Relaxed structures: MnGe

Films of MnGe with (10-10) faces were cut to different thicknesses. Each has the bulk's composition, and bare surfaces. The in-plane lattice was held at the bulk's, and all atoms relaxed.

The (10-10) surface of MnGe (P6/mmm), 7.2 Å film, spin-polarized, relaxed in r2SCAN:
10
Lattice="5.0742 0 0 0 4.089 0 0 0 18.7873" pbc="T T F"
Ge 2.537 2.045 6.524
Mn 1.31 0 7.146
Mn 3.764 0 7.146
Ge 0 2.045 7.795
Mn 0 0 9.394
Ge 2.537 0 9.394
Ge 0 2.045 10.993
Mn 1.31 0 11.642
Mn 3.764 0 11.642
Ge 2.537 2.045 12.263

The (10-10) surface of MnGe (P6/mmm), 7.2 Å film, spin-polarized, relaxed in PBEsol:
10
Lattice="5.012 0 0 0 3.9943 0 0 0 18.7873" pbc="T T F"
Ge 2.506 1.997 6.701
Mn 1.309 0 7.293
Mn 3.703 0 7.293
Ge 0 1.997 7.883
Mn 0 0 9.394
Ge 2.506 0 9.394
Ge 0 1.997 10.904
Mn 1.309 0 11.495
Mn 3.703 0 11.495
Ge 2.506 1.997 12.086

The (10-10) surface of MnGe (P6/mmm), 11.6 Å film, spin-polarized, relaxed in r2SCAN:
16
Lattice="5.0742 0 0 0 4.089 0 0 0 23.1279" pbc="T T F"
Ge 2.537 2.045 6.489
Mn 1.31 0 7.137
Mn 3.764 0 7.137
Ge 0 2.045 7.812
Mn 0 0 9.363
Ge 2.537 0 9.393
Ge 0 2.045 10.83
Mn 1.269 0 11.564
Mn 3.806 0 11.564
Ge 2.537 2.045 12.298
Ge 0 0 13.735
Mn 2.537 0 13.765
Ge 2.537 2.045 15.316
Mn 1.227 0 15.991
Mn 3.847 0 15.991
Ge 0 2.045 16.639

The (10-10) surface of MnGe (P6/mmm), 11.6 Å film, spin-polarized, relaxed in PBEsol:
16
Lattice="5.012 0 0 0 3.9943 0 0 0 23.1279" pbc="T T F"
Ge 2.506 1.997 6.704
Mn 1.321 0 7.302
Mn 3.691 0 7.302
Ge 0 1.997 7.876
Mn 0 0 9.353
Ge 2.506 0 9.463
Ge 0 1.997 10.819
Mn 1.253 0 11.564
Mn 3.759 0 11.564
Ge 2.506 1.997 12.309
Ge 0 0 13.665
Mn 2.506 0 13.774
Ge 2.506 1.997 15.252
Mn 1.185 0 15.826
Mn 3.827 0 15.826
Ge 0 1.997 16.424

The (10-10) surface of MnGe (P6/mmm), 15.9 Å film, spin-polarized, relaxed in r2SCAN:
22
Lattice="5.0742 0 0 0 4.089 0 0 0 27.4684" pbc="T T F"
Ge 2.537 2.045 6.464
Mn 1.311 0 7.11
Mn 3.763 0 7.11
Ge 0 2.045 7.785
Mn 0 0 9.336
Ge 2.537 0 9.369
Ge 0 2.045 10.808
Mn 1.267 0 11.542
Mn 3.807 0 11.542
Ge 2.537 2.045 12.271
Ge 0 0 13.734
Mn 2.537 0 13.734
Ge 2.537 2.045 15.198
Mn 1.267 0 15.927
Mn 3.807 0 15.927
Ge 0 2.045 16.661
Mn 0 0 18.132
Ge 2.537 0 18.099
Ge 0 2.045 19.684
Mn 1.311 0 20.359
Mn 3.763 0 20.359
Ge 2.537 2.045 21.005

The (10-10) surface of MnGe (P6/mmm), 15.9 Å film, spin-polarized, relaxed in PBEsol:
22
Lattice="5.012 0 0 0 3.9943 0 0 0 27.4684" pbc="T T F"
Ge 2.506 1.997 6.708
Mn 1.321 0 7.304
Mn 3.691 0 7.304
Ge 0 1.997 7.885
Mn 0 0 9.355
Ge 2.506 0 9.47
Ge 0 1.997 10.825
Mn 1.243 0 11.571
Mn 3.769 0 11.571
Ge 2.506 1.997 12.293
Ge 0 0 13.734
Mn 2.506 0 13.734
Ge 2.506 1.997 15.176
Mn 1.243 0 15.897
Mn 3.769 0 15.897
Ge 0 1.997 16.643
Ge 2.506 0 17.999
Mn 0 0 18.113
Ge 0 1.997 19.584
Mn 1.321 0 20.164
Mn 3.691 0 20.164
Ge 2.506 1.997 20.76
